Relaxed structures: Nb4AlC2P

In Nb4AlC2P, one Al atom in 4 was replaced by Si, Ge or Hg. All runs used one cell of 32 atoms, in which the atoms and the lattice relaxed.

Nb4AlC2P (P-6m2), relaxed in PBEsol:
{"group": "P-6m2", "cell": {"a": 3.182, "c": 12.662}, "sites": [["Al", "1a", 0, 0, 0], ["C", "2i", "2/3", "1/3", 0.2644], ["Nb", "2g", 0, 0, 0.3616], ["Nb", "2h", "1/3", "2/3", 0.1738], ["P", "1d", "1/3", "2/3", 0.5]]}

Nb4AlC2P (P-6m2), relaxed in r2SCAN+D3(BJ)-ATM:
{"group": "P-6m2", "cell": {"a": 3.202, "c": 12.655}, "sites": [["Al", "1a", 0, 0, 0], ["C", "2i", "2/3", "1/3", 0.2643], ["Nb", "2g", 0, 0, 0.3618], ["Nb", "2h", "1/3", "2/3", 0.1732], ["P", "1d", "1/3", "2/3", 0.5]]}

Nb4AlC2P (P-6m2), relaxed in HSEsol:
{"group": "P-6m2", "cell": {"a": 3.176, "c": 12.567}, "sites": [["Al", "1a", 0, 0, 0], ["C", "2i", "2/3", "1/3", 0.2645], ["Nb", "2g", 0, 0, 0.3617], ["Nb", "2h", "1/3", "2/3", 0.1739], ["P", "1d", "1/3", "2/3", 0.5]]}

Si substituting for Al in Nb4AlC2P (P-6m2), 1 in 4, relaxed in r2SCAN:
{"group": "P-6m2", "cell": {"a": 6.449, "c": 12.505}, "sites": [["Al", "3j", 0.5073, 0.0147, 0], ["C", "2h", "1/3", "2/3", 0.2605], ["C", "6n", 0.33, 0.165, 0.2627], ["Nb", "2g", 0, 0, 0.3607], ["Nb", "2i", "2/3", "1/3", 0.1751], ["Nb", "6n", 0.0006, 0.5003, 0.3599], ["Nb", "6n", 0.1646, 0.3293, 0.1689], ["P", "1f", "2/3", "1/3", 0.5], ["P", "3k", 0.167, 0.334, 0.5], ["Si", "1a", 0, 0, 0]]}

Si substituting for Al in Nb4AlC2P (P-6m2), 1 in 4, relaxed in PBEsol:
{"group": "P-6m2", "cell": {"a": 6.379, "c": 12.507}, "sites": [["Al", "3j", 0.5054, 0.0108, 0], ["C", "2h", "1/3", "2/3", 0.2608], ["C", "6n", 0.331, 0.1655, 0.2629], ["Nb", "2g", 0, 0, 0.3609], ["Nb", "2i", "2/3", "1/3", 0.1742], ["Nb", "6n", 0.0007, 0.5003, 0.3599], ["Nb", "6n", 0.1646, 0.3291, 0.1695], ["P", "1f", "2/3", "1/3", 0.5], ["P", "3k", 0.167, 0.334, 0.5], ["Si", "1a", 0, 0, 0]]}

Si substituting for Al in Nb4AlC2P (P-6m2), 1 in 4, relaxed in r2SCAN+D3(BJ)-ATM:
{"group": "P-6m2", "cell": {"a": 6.425, "c": 12.488}, "sites": [["Al", "3j", 0.5079, 0.0157, 0], ["C", "2h", "1/3", "2/3", 0.2602], ["C", "6n", 0.3296, 0.1648, 0.2625], ["Nb", "2g", 0, 0, 0.3606], ["Nb", "2i", "2/3", "1/3", 0.1749], ["Nb", "6n", 0.0008, 0.5004, 0.3597], ["Nb", "6n", 0.1647, 0.3294, 0.1682], ["P", "1f", "2/3", "1/3", 0.5], ["P", "3k", 0.1671, 0.3342, 0.5], ["Si", "1a", 0, 0, 0]]}

Si substituting for Al in Nb4AlC2P (P-6m2), 1 in 4, relaxed in HSE06:
{"group": "P-6m2", "cell": {"a": 6.411, "c": 12.448}, "sites": [["Al", "3j", 0.5074, 0.0148, 0], ["C", "2h", "1/3", "2/3", 0.2606], ["C", "6n", 0.3295, 0.1647, 0.2629], ["Nb", "2g", 0, 0, 0.3606], ["Nb", "2i", "2/3", "1/3", 0.1759], ["Nb", "6n", 0.0004, 0.5002, 0.3596], ["Nb", "6n", 0.1645, 0.329, 0.1695], ["P", "1f", "2/3", "1/3", 0.5], ["P", "3k", 0.1671, 0.3342, 0.5], ["Si", "1a", 0, 0, 0]]}

Ge substituting for Al in Nb4AlC2P (P-6m2), 1 in 4, relaxed in r2SCAN:
{"group": "P-6m2", "cell": {"a": 6.455, "c": 12.539}, "sites": [["Al", "3j", 0.5039, 0.0078, 0], ["C", "2h", "1/3", "2/3", 0.2618], ["C", "6n", 0.3315, 0.1658, 0.2634], ["Ge", "1a", 0, 0, 0], ["Nb", "2g", 0, 0, 0.3612], ["Nb", "2i", "2/3", "1/3", 0.1741], ["Nb", "6n", 0.1654, 0.3308, 0.1712], ["Nb", "6n", 0.5, 0, 0.3604], ["P", "1f", "2/3", "1/3", 0.5], ["P", "3k", 0.1669, 0.3338, 0.5]]}

Ge substituting for Al in Nb4AlC2P (P-6m2), 1 in 4, relaxed in PBEsol:
{"group": "P-6m2", "cell": {"a": 6.381, "c": 12.556}, "sites": [["Al", "3j", 0.503, 0.006, 0], ["C", "2h", "1/3", "2/3", 0.2619], ["C", "6n", 0.3321, 0.166, 0.2635], ["Ge", "1a", 0, 0, 0], ["Nb", "2g", 0, 0, 0.3612], ["Nb", "2i", "2/3", "1/3", 0.1737], ["Nb", "6n", 0.0002, 0.5001, 0.3602], ["Nb", "6n", 0.1652, 0.3304, 0.1714], ["P", "1f", "2/3", "1/3", 0.5], ["P", "3k", 0.1669, 0.3338, 0.5]]}

Ge substituting for Al in Nb4AlC2P (P-6m2), 1 in 4, relaxed in r2SCAN+D3(BJ)-ATM:
{"group": "P-6m2", "cell": {"a": 6.432, "c": 12.517}, "sites": [["Al", "3j", 0.5037, 0.0075, 0], ["C", "2h", "1/3", "2/3", 0.2617], ["C", "6n", 0.3316, 0.1658, 0.2632], ["Ge", "1a", 0, 0, 0], ["Nb", "2g", 0, 0, 0.3612], ["Nb", "2i", "2/3", "1/3", 0.1736], ["Nb", "6n", 0.0001, 0.5, 0.3604], ["Nb", "6n", 0.1654, 0.3309, 0.1708], ["P", "1f", "2/3", "1/3", 0.5], ["P", "3k", 0.1669, 0.3338, 0.5]]}

Ge substituting for Al in Nb4AlC2P (P-6m2), 1 in 4, relaxed in HSE06:
{"group": "P-6m2", "cell": {"a": 6.418, "c": 12.478}, "sites": [["Al", "3j", 0.5037, 0.0075, 0], ["C", "2h", "1/3", "2/3", 0.2618], ["C", "6n", 0.3315, 0.1657, 0.2635], ["Ge", "1a", 0, 0, 0], ["Nb", "2g", 0, 0, 0.3611], ["Nb", "2i", "2/3", "1/3", 0.1748], ["Nb", "6n", 0.1652, 0.3305, 0.1719], ["Nb", "6n", 0.5001, 0.0003, 0.3602], ["P", "1f", "2/3", "1/3", 0.5], ["P", "3k", 0.1669, 0.3338, 0.5]]}

Ge substituting for Al in Nb4AlC2P (P-6m2), 1 in 4, relaxed in HSEsol:
{"group": "P-6m2", "cell": {"a": 6.377, "c": 12.437}, "sites": [["Al", "3j", 0.5036, 0.0072, 0], ["C", "2h", "1/3", "2/3", 0.2618], ["C", "6n", 0.3316, 0.1658, 0.2635], ["Ge", "1a", 0, 0, 0], ["Nb", "2g", 0, 0, 0.3611], ["Nb", "2i", "2/3", "1/3", 0.1744], ["Nb", "6n", 0.1652, 0.3303, 0.1716], ["Nb", "6n", 0.5001, 0.0002, 0.3602], ["P", "1f", "2/3", "1/3", 0.5], ["P", "3k", 0.1669, 0.3338, 0.5]]}

Hg substituting for Al in Nb4AlC2P (P-6m2), 1 in 4, relaxed in r2SCAN:
{"group": "P-6m2", "cell": {"a": 6.452, "c": 12.725}, "sites": [["Al", "3j", 0.0101, 0.5051, 0], ["C", "2h", "1/3", "2/3", 0.2666], ["C", "6n", 0.3349, 0.1674, 0.2654], ["Hg", "1a", 0, 0, 0], ["Nb", "2g", 0, 0, 0.3626], ["Nb", "2i", "2/3", "1/3", 0.1742], ["Nb", "6n", 0.1681, 0.3362, 0.1781], ["Nb", "6n", 0.5006, 0.0011, 0.3634], ["P", "1f", "2/3", "1/3", 0.5], ["P", "3k", 0.1664, 0.3327, 0.5]]}

Hg substituting for Al in Nb4AlC2P (P-6m2), 1 in 4, relaxed in PBEsol:
{"group": "P-6m2", "cell": {"a": 6.382, "c": 12.718}, "sites": [["Al", "3j", 0.0068, 0.5034, 0], ["C", "2h", "1/3", "2/3", 0.2664], ["C", "6n", 0.3344, 0.1672, 0.2655], ["Hg", "1a", 0, 0, 0], ["Nb", "2g", 0, 0, 0.3625], ["Nb", "2i", "2/3", "1/3", 0.1748], ["Nb", "6n", 0.1678, 0.3356, 0.1777], ["Nb", "6n", 0.5005, 0.001, 0.3631], ["P", "1f", "2/3", "1/3", 0.5], ["P", "3k", 0.1665, 0.333, 0.5]]}

Hg substituting for Al in Nb4AlC2P (P-6m2), 1 in 4, relaxed in r2SCAN+D3(BJ)-ATM:
{"group": "P-6m2", "cell": {"a": 6.431, "c": 12.697}, "sites": [["Al", "3j", 0.01, 0.505, 0], ["C", "2h", "1/3", "2/3", 0.2665], ["C", "6n", 0.3349, 0.1675, 0.2653], ["Hg", "1a", 0, 0, 0], ["Nb", "2g", 0, 0, 0.3627], ["Nb", "2i", "2/3", "1/3", 0.1738], ["Nb", "6n", 0.1681, 0.3361, 0.1777], ["Nb", "6n", 0.5005, 0.0011, 0.3634], ["P", "1f", "2/3", "1/3", 0.5], ["P", "3k", 0.1664, 0.3327, 0.5]]}

Hg substituting for Al in Nb4AlC2P (P-6m2), 1 in 4, relaxed in HSE06:
{"group": "P-6m2", "cell": {"a": 6.407, "c": 12.694}, "sites": [["Al", "3j", 0.0079, 0.5039, 0], ["C", "2h", "1/3", "2/3", 0.2669], ["C", "6n", 0.3348, 0.1674, 0.2659], ["Hg", "1a", 0, 0, 0], ["Nb", "2g", 0, 0, 0.3626], ["Nb", "2i", "2/3", "1/3", 0.1755], ["Nb", "6n", 0.168, 0.3361, 0.1789], ["Nb", "6n", 0.5004, 0.0008, 0.3635], ["P", "1f", "2/3", "1/3", 0.5], ["P", "3k", 0.1663, 0.3327, 0.5]]}

Hg substituting for Al in Nb4AlC2P (P-6m2), 1 in 4, relaxed in HSEsol:
{"group": "P-6m2", "cell": {"a": 6.369, "c": 12.638}, "sites": [["Al", "3j", 0.0072, 0.5036, 0], ["C", "2h", "1/3", "2/3", 0.2667], ["C", "6n", 0.3347, 0.1673, 0.2659], ["Hg", "1a", 0, 0, 0], ["Nb", "2g", 0, 0, 0.3628], ["Nb", "2i", "2/3", "1/3", 0.1754], ["Nb", "6n", 0.1679, 0.3358, 0.1785], ["Nb", "6n", 0.5004, 0.0008, 0.3635], ["P", "1f", "2/3", "1/3", 0.5], ["P", "3k", 0.1664, 0.3328, 0.5]]}
